Cubic Li2BiIO6 from first principles

Li2BiIO6 was built from K2BiIO6 (Fm-3m) by replacing K by Li.

How was it computed?
VASP relaxed the cell in HSE06, with PBE PAW potentials (Li_sv, O, I_GW, Bi_d), a 520 eV cutoff, Gaussian smearing of 0.02 eV, 25% exact exchange screened at 0.2 1/Å, and energies, forces and stresses corrected to twice the k-points along each axis by r2SCAN's change. That geometry also served for G0W0@HSE06 (VASP).

Computing times, on virtual CPUs of a shared Intel Xeon server
Method | k-points | One run
HSE06 (VASP) | 3×3×3 | 4.9 min on 2 CPUs
r2SCAN (VASP) | 6×6×6 | 2.1 min on 1 CPU
r2SCAN+D4 (VASP) | 6×6×6 | 3.1 min on 1 CPU
TASK (VASP) | 6×6×6 | 97 s on 1 CPU
PBE0 (VASP) | 3×3×3 | 1.9 min on 8 CPUs
G0W0@HSE06 (VASP) | 2×2×2 | 7.3 min on 6 CPUs
evGW0@r2SCAN (VASP) | 2×2×2 | 5.8 min on 4 CPUs
RPA@r2SCAN (VASP) | n/a | 85 min on 16 CPUs
One run is the wall time to compute the 10-atom cell from scratch, at fixed geometry with those k-points, plus any analysis of its bands, orbitals and charges, which differs between methods. Semilocal runs correct the energies, forces and stresses of HSE06 (VASP) and PBE0 (VASP) for a coarse k-mesh, and a single run's time leaves them out. The RPA's time for a cell covers about twenty starts of its program, on the primitive cell and several k-meshes, which count as one run.

A machine-learned potential finds that this structure, once disturbed, distorts and gains at least 245 meV per atom. The G0W0@HSE06 gap is rough, as its basis and k-mesh aren't fully converged. Spin-orbit coupling is left out of the properties listed below, though the crystal holds Bi and I. The formation energy's elemental references include the I2 molecule. The HSE06 k-mesh is coarse, which can put its gap about 0.05 eV off.

What does the calculation predict?
Method | Band gap (eV) | Formation energy (eV/atom) | Volume per atom (Å³)
HSE06 | 2.32 | −0.882 | 13.91
G0W0@HSE06 | 3.15 | n/a | n/a

In HSE06 the gap is indirect. In Quantum ESPRESSO, PBEsol gives a band gap of 0.75 eV (while in VASP it gives 1.04 eV) and a formation energy of −0.876 eV/atom (while in VASP it gives −1.002 eV/atom). The self-consistent evGW0@r2SCAN in the program VASP gives a band gap of 3.03 eV. Local-orbital LDA in the program SIESTA disagrees on the band gap, giving 0.39 eV. PBEsol in the program VASP disagrees on the band gap, giving 1.04 eV.

What is known of its stability?
At 0 K, PBEsol in the program VASP finds it unstable, with imaginary vibration at the zone centre (down to 216i cm⁻¹). The RPA's numerical error is about 5 meV per atom in a crystal with a clear gap and 15 in one without, or at times three times that, so it doesn't resolve smaller differences. In RPA@r2SCAN (VASP), at the HSE06 geometry, this crystal's formation energy from the elements is −0.940 eV/atom.

Where are the atoms?
Cubic, Fm-3m (No. 225), with a = 8.225 Å
O 24e (0, 0, 0.274)
Li 8c (1/4, 1/4, 1/4)
I 4b (0, 0, 1/2)
Bi 4a (0, 0, 0)